Relaxed structures: Ga4Al3P4As3

In Ga4Al3P4As3, one Al atom in 9 (site 3 of 3) was replaced by Zn or Pb. All runs used one cell of 42 atoms, in which the atoms and the lattice relaxed.

Ga4Al3P4As3 (R3m), relaxed in r2SCAN+rVV10:
{"group": "R3m", "cell": {"a": 3.914, "c": 67.166}, "sites": [["Al", "3a", 0, 0, 0.1416], ["Al", "3a", 0, 0, 0.2866], ["Al", "3a", 0, 0, 0.5706], ["As", "3a", 0, 0, 0.323], ["As", "3a", 0, 0, 0.6071], ["As", "3a", 0, 0, 0.8913], ["Ga", "3a", 0, 0, 0.0025], ["Ga", "3a", 0, 0, 0.4285], ["Ga", "3a", 0, 0, 0.7154], ["Ga", "3a", 0, 0, 0.8549], ["P", "3a", 0, 0, 0.0375], ["P", "3a", 0, 0, 0.1769], ["P", "3a", 0, 0, 0.4637], ["P", "3a", 0, 0, 0.7505]]}

Ga4Al3P4As3 (R3m), relaxed in HISS:
{"group": "R3m", "cell": {"a": 3.909, "c": 67.075}, "sites": [["Al", "3a", 0, 0, 0.4294], ["Al", "3a", 0, 0, 0.7134], ["Al", "3a", 0, 0, 0.8584], ["As", "3a", 0, 0, 0.1088], ["As", "3a", 0, 0, 0.3929], ["As", "3a", 0, 0, 0.677], ["Ga", "3a", 0, 0, 0.1452], ["Ga", "3a", 0, 0, 0.2846], ["Ga", "3a", 0, 0, 0.5715], ["Ga", "3a", 0, 0, 0.9975], ["P", "3a", 0, 0, 0.2495], ["P", "3a", 0, 0, 0.5363], ["P", "3a", 0, 0, 0.8231], ["P", "3a", 0, 0, 0.9625]]}

Zn substituting for Al (site 3 of 3) in Ga4Al3P4As3 (R3m), 1 in 9, relaxed in r2SCAN:
42
Lattice="0.0006 6.7825 -0.0001 5.8746 3.3917 -0.0003 -1.9573 -1.13 -22.4981" pbc="T T T"
As 0.001 0.001 -21.794
As 1.959 3.392 -21.794
As 3.918 6.783 -21.779
Zn 3.918 6.784 -19.362
Al 0.001 0.001 -19.33
Al 1.96 3.392 -19.331
As -0.009 4.516 -18.462
As 3.917 4.534 -18.462
As 1.969 7.908 -18.462
Al 1.952 1.135 -16.022
Al 0.008 4.526 -16.022
Al 3.917 4.515 -16.022
As -0.004 2.264 -15.147
As 1.964 5.656 -15.147
As 3.918 9.038 -15.148
Ga 0 2.262 -12.701
Ga 1.961 5.653 -12.701
Ga 3.918 9.043 -12.702
P 0.001 0 -11.932
P 1.959 3.392 -11.932
P 3.918 6.783 -11.929
Al 0 0 -9.562
Al 1.959 3.391 -9.562
Al 3.917 6.783 -9.56
P 1.958 1.131 -8.8
P 0.001 4.522 -8.801
P 3.917 4.522 -8.8
Ga 1.958 1.131 -6.428
Ga 0.001 4.522 -6.43
Ga 3.917 4.522 -6.428
P 0 2.262 -5.665
P 1.958 5.652 -5.665
P 3.918 9.043 -5.665
Ga 0 2.263 -3.299
Ga 1.956 5.651 -3.299
Ga 3.919 9.042 -3.299
P 0 0.003 -2.538
P 1.961 3.389 -2.539
P 3.913 6.781 -2.539
Ga 1.943 3.401 -0.178
Ga 0.001 6.765 -0.178
Ga 3.933 6.792 -0.178

Zn substituting for Al (site 3 of 3) in Ga4Al3P4As3 (R3m), 1 in 9, relaxed in PBEsol:
42
Lattice="0.0007 6.7683 -0.0001 5.8626 3.3848 -0.0003 -1.9534 -1.1278 -22.4641" pbc="T T T"
As 0.001 0.001 -21.767
As 1.955 3.385 -21.767
As 3.91 6.769 -21.743
Al 0.001 0.001 -19.304
Al 1.956 3.385 -19.304
Zn 3.91 6.769 -19.339
As -0.019 4.501 -18.439
As 3.909 4.536 -18.439
As 1.975 7.886 -18.439
Al 1.947 1.133 -16
Al 0.009 4.517 -16.001
Al 3.909 4.504 -16.001
As -0.005 2.26 -15.116
As 1.961 5.644 -15.116
As 3.91 9.018 -15.116
Ga 0 2.257 -12.674
Ga 1.957 5.642 -12.674
Ga 3.91 9.024 -12.674
P 0.001 0.001 -11.911
P 1.955 3.385 -11.911
P 3.91 6.769 -11.907
Al 0 0.001 -9.544
Al 1.955 3.384 -9.544
Al 3.909 6.769 -9.541
P 1.954 1.129 -8.782
P 0.001 4.513 -8.783
P 3.909 4.512 -8.782
Ga 1.954 1.128 -6.416
Ga 0.001 4.512 -6.418
Ga 3.909 4.512 -6.416
P 0 2.257 -5.657
P 1.954 5.64 -5.657
P 3.91 9.024 -5.657
Ga 0 2.258 -3.296
Ga 1.952 5.639 -3.296
Ga 3.911 9.023 -3.297
P -0.001 0.003 -2.541
P 1.957 3.382 -2.541
P 3.905 6.767 -2.541
Ga 1.938 3.394 -0.185
Ga 0.001 6.749 -0.185
Ga 3.926 6.779 -0.185

Zn substituting for Al (site 3 of 3) in Ga4Al3P4As3 (R3m), 1 in 9, relaxed in r2SCAN+rVV10:
42
Lattice="0.0006 6.7637 -0.0001 5.8584 3.3823 -0.0003 -1.9519 -1.1269 -22.4389" pbc="T T T"
As 0.001 0.001 -21.739
As 1.954 3.383 -21.739
As 3.907 6.765 -21.722
Al 0.001 0.001 -19.282
Al 1.954 3.383 -19.283
Zn 3.907 6.765 -19.314
As -0.011 4.503 -18.415
As 3.906 4.524 -18.415
As 1.966 7.885 -18.415
Al 1.947 1.132 -15.981
Al 0.008 4.513 -15.982
Al 3.907 4.503 -15.982
As -0.004 2.258 -15.106
As 1.959 5.64 -15.106
As 3.907 9.013 -15.107
Ga 0 2.256 -12.668
Ga 1.955 5.638 -12.668
Ga 3.907 9.018 -12.668
P 0.001 0 -11.902
P 1.954 3.382 -11.902
P 3.907 6.764 -11.898
Al 0 0 -9.536
Al 1.954 3.382 -9.536
Al 3.906 6.764 -9.534
P 1.953 1.128 -8.774
P 0.001 4.509 -8.776
P 3.906 4.509 -8.774
Ga 1.953 1.128 -6.408
Ga 0.001 4.509 -6.411
Ga 3.906 4.509 -6.409
P 0 2.255 -5.648
P 1.953 5.636 -5.648
P 3.907 9.018 -5.649
Ga 0 2.257 -3.289
Ga 1.951 5.635 -3.289
Ga 3.908 9.017 -3.289
P 0 0.003 -2.532
P 1.956 3.38 -2.532
P 3.903 6.762 -2.532
Ga 1.938 3.391 -0.179
Ga 0.001 6.746 -0.179
Ga 3.922 6.773 -0.179

Pb substituting for Al (site 3 of 3) in Ga4Al3P4As3 (R3m), 1 in 9, spin-polarized, relaxed in r2SCAN:
42
Lattice="0.0007 6.8323 0.0003 5.918 3.4168 0.0006 -1.9746 -1.14 -22.6691" pbc="T T T"
As 3.943 6.831 -22.258
As -0.003 -0.001 -21.987
As 1.971 3.415 -21.987
Al -0.001 0 -19.504
Al 1.972 3.415 -19.503
Pb 3.944 6.832 -19.495
As 1.753 1.264 -18.486
As 3.944 4.302 -18.485
As 0.217 4.68 -18.487
Al 1.946 1.154 -16.046
Al 3.945 4.524 -16.045
Al 0.027 4.57 -16.047
As -0.019 2.288 -15.205
As 1.991 5.704 -15.205
As 3.946 9.088 -15.205
Ga -0.01 2.282 -12.745
Ga 1.98 5.698 -12.744
Ga 3.945 9.099 -12.744
P -0.002 0 -11.996
P 1.972 3.415 -11.996
P 3.943 6.831 -11.971
Al 0 0.002 -9.622
Al 1.975 3.416 -9.622
Al 3.945 6.832 -9.605
P 1.971 1.14 -8.863
P 0.003 4.556 -8.876
P 3.946 4.553 -8.863
Ga 1.97 1.139 -6.489
Ga 0 4.555 -6.505
Ga 3.944 4.553 -6.488
P -0.003 2.284 -5.737
P 1.966 5.69 -5.737
P 3.95 9.105 -5.736
Ga 0 2.287 -3.372
Ga 1.965 5.689 -3.372
Ga 3.955 9.105 -3.372
P 0 0.021 -2.618
P 1.991 3.406 -2.617
P 3.928 6.822 -2.617
Ga 0 0.04 -0.259
Ga 2.008 3.396 -0.259
Ga 3.91 6.812 -0.259

Pb substituting for Al (site 3 of 3) in Ga4Al3P4As3 (R3m), 1 in 9, spin-polarized, relaxed in PBEsol:
42
Lattice="0.0013 6.8171 0.0008 5.9057 3.4096 0.0015 -1.973 -1.1391 -22.6424" pbc="T T T"
As 3.931 6.814 -22.222
As -0.006 -0.004 -21.975
As 1.963 3.405 -21.975
Al -0.003 -0.001 -19.498
Al 1.966 3.407 -19.497
Pb 3.934 6.815 -19.472
As 1.752 1.258 -18.464
As 3.934 4.297 -18.463
As 0.209 4.665 -18.465
Al 1.943 1.15 -16.022
Al 3.936 4.516 -16.021
Al 0.024 4.558 -16.023
As -0.019 2.282 -15.176
As 1.985 5.69 -15.174
As 3.937 9.069 -15.174
Ga -0.011 2.277 -12.716
Ga 1.975 5.685 -12.715
Ga 3.936 9.078 -12.715
P -0.003 -0.001 -11.978
P 1.967 3.406 -11.977
P 3.934 6.815 -11.95
Al 0 0.002 -9.606
Al 1.971 3.408 -9.606
Al 3.936 6.817 -9.586
P 0.004 4.546 -8.862
P 1.966 1.138 -8.847
P 3.938 4.543 -8.846
Ga 1.964 1.136 -6.478
Ga 0 4.544 -6.497
Ga 3.935 4.542 -6.477
P -0.004 2.278 -5.732
P 1.961 5.676 -5.731
P 3.941 9.083 -5.73
Ga 0.001 2.283 -3.373
Ga 1.961 5.676 -3.372
Ga 3.947 9.085 -3.371
P 0 0.019 -2.622
P 1.986 3.4 -2.621
P 3.921 6.808 -2.621
Ga -0.001 0.038 -0.271
Ga 2.001 3.389 -0.27
Ga 3.902 6.797 -0.27

Pb substituting for Al (site 3 of 3) in Ga4Al3P4As3 (R3m), 1 in 9, spin-polarized, relaxed in r2SCAN+rVV10:
42
Lattice="0.0008 6.812 0.0001 5.9005 3.4067 0.0003 -1.9677 -1.1361 -22.6085" pbc="T T T"
As 3.933 6.812 -22.201
As -0.001 0 -21.931
As 1.966 3.406 -21.93
Al 0 0.001 -19.456
Al 1.968 3.405 -19.456
Pb 3.932 6.811 -19.447
As 1.749 1.261 -18.437
As 3.934 4.29 -18.436
As 0.215 4.665 -18.44
Al 1.941 1.15 -16.003
Al 3.934 4.513 -16.003
Al 0.025 4.556 -16.006
As -0.018 2.281 -15.163
As 1.985 5.687 -15.163
As 3.935 9.062 -15.163
Ga -0.01 2.276 -12.711
Ga 1.975 5.681 -12.71
Ga 3.934 9.072 -12.71
P -0.001 0 -11.965
P 1.967 3.405 -11.965
P 3.932 6.811 -11.94
Al 0.001 0.002 -9.596
Al 1.97 3.406 -9.595
Al 3.933 6.812 -9.578
P 0.004 4.543 -8.851
P 1.965 1.137 -8.837
P 3.935 4.539 -8.837
Ga 1.964 1.136 -6.468
Ga 0.001 4.541 -6.487
Ga 3.933 4.539 -6.468
P -0.002 2.277 -5.72
P 1.96 5.673 -5.72
P 3.939 9.077 -5.72
Ga 0.001 2.282 -3.362
Ga 1.959 5.672 -3.362
Ga 3.944 9.078 -3.362
P 0.001 0.022 -2.611
P 1.986 3.396 -2.611
P 3.916 6.802 -2.611
Ga 0 0.041 -0.26
Ga 2.003 3.386 -0.26
Ga 3.898 6.792 -0.26
